Sc3S4 (I4/mmm)

The starting structure is a calculated one, made by putting other elements into a structure from the Materials Project or the Crystallography Open Database and relaxing it with the learned potential PET-OMat.

How was it computed?
r2SCAN: meta-GGA DFT (our DFT code), gave the structure
HSE06: hybrid DFT (our DFT code), relaxed for itself

Computing times, on virtual CPUs of a shared AMD EPYC server
Method | k-points | One run
r2SCAN (our DFT code) | 11×11×11 | 64 s on 1 CPU
r2SCAN+D3(BJ) (our DFT code) | 11×11×11 | 41 s on 1 CPU
HSE06 (our DFT code) | 9×9×9 | 40 s on 8 CPUs
One run is the wall time to compute the 7-atom cell from scratch, at fixed geometry with those k-points, plus any analysis of its bands, orbitals and charges, which differs between methods.

The formation energy's elemental references include the S8 molecule. The resistivity is only the part that phonons cause in a perfect, ordered crystal, by the Boltzmann equation with harmonic phonons and no thermal expansion. In tests, half of 74 compounds measured 1.1 to 2 times r2SCAN's value, or 1.2 to 2.1 times PBEsol's, in part from their defects. A quarter measured more, carbides often several times as much, and a few about a third less than was computed. The mean over directions is the inverse of the mean conductivity, and is near a polycrystal's value. HSE06 tends to make a metal's bands too wide and its moments too large, so a GGA is often nearer to measurement.

Where are the atoms?
data_Sc3S4
_symmetry_space_group_name_H-M 'I4/mmm'
_symmetry_Int_Tables_number 139
_cell_length_a 5.184
_cell_length_b 5.184
_cell_length_c 10.263
_cell_angle_alpha 90
_cell_angle_beta 90
_cell_angle_gamma 90
loop_
_atom_site_label
_atom_site_fract_x
_atom_site_fract_y
_atom_site_fract_z
S1 0 0.5 0
S2 0 0 0.2493
Sc1 0 0 0
Sc2 0 0.5 0.25

What is known of its stability?
At 0 K, r2SCAN finds no imaginary vibration in a supercell of 56 atoms.

What does the calculation predict?
Property | r2SCAN | HSE06
Formation energy (eV/atom) | −2.207 | −2.119
Volume per atom (Å³) | 19.70 | 19.52
Resistivity from phonons at 300 K (mean over directions), in μΩ cm | 26.1 | n/a
Bulk modulus (GPa) | n/a | 89

It has no band gap in r2SCAN, and the states at the Fermi level are mainly Sc d. It has none in HSE06 either. Local-orbital vdW-DF2 in the program SIESTA disagrees on the volume per atom, giving 21.13 Å³.